Crystal record: ZrTiNi2Cu2In2 (P-4m2)

ZrTiNi2Cu2In2 was modelled from ZrTiPd2Cu2In2 (P-4m2) by replacing Pd by Ni.

Method
r2SCAN: meta-GGA DFT, gave the structure
PBEsol: plane-wave DFT, relaxed for itself
MACE-MPA-0: machine-learned potential, relaxed for itself

Computing times, on virtual CPUs of a shared AMD EPYC server
Method | k-points | One run
r2SCAN | 8×8×6 | 1.7 min on 1 CPU
PBEsol | 8×8×6 | 63 s on 1 CPU
r2SCAN (second run) | 8×8×6 | 60 s on 1 CPU
MACE-MPA-0 | n/a | under 1 s on 1 CPU
One run is the wall time to compute the 8-atom cell from scratch, at fixed geometry with those k-points, plus any analysis of its bands, orbitals and charges, which differs between methods.

The properties listed below are for a state with no moment on Ni. The density of states is a broadened average over interpolated bands, and can be 20% or more from the value at the Fermi level itself.

Structure
data_ZrTiNi2Cu2In2
_symmetry_space_group_name_H-M 'P-4m2'
_symmetry_Int_Tables_number 115
_cell_length_a 4.394
_cell_length_b 4.394
_cell_length_c 6.257
_cell_angle_alpha 90
_cell_angle_beta 90
_cell_angle_gamma 90
loop_
_atom_site_label
_atom_site_fract_x
_atom_site_fract_y
_atom_site_fract_z
Ti1 0.5 0.5 0.5
Cu1 0.5 0 0.2654
Zr1 0 0 0
Ni1 0 0.5 0.2627
In1 0.5 0.5 0
In2 0 0 0.5

Stability
At 0 K, r2SCAN finds no imaginary vibration at the zone centre, though MACE-MPA-0 finds it unstable, with imaginary vibration in a supercell of 64 atoms (down to 33i cm⁻¹).

Properties
Property | r2SCAN | PBEsol | MACE-MPA-0
Formation energy (eV/atom) | −0.327 | −0.327 | −0.287
Volume per atom (Å³) | 15.10 | 14.83 | 15.53
Bulk modulus (GPa) | n/a | 149 | 131
Density of states at E_F (states/eV per atom) | 0.46 | 0.49 | n/a
Shear modulus (GPa) | n/a | 56 | 55
Debye temperature from elasticity (K) | n/a | 347 | 347
Highest phonon at Γ (cm⁻¹) | 237 | 238 | 215

It has no band gap in r2SCAN, and the states at the Fermi level are mainly Ni d, Ti d and Zr d.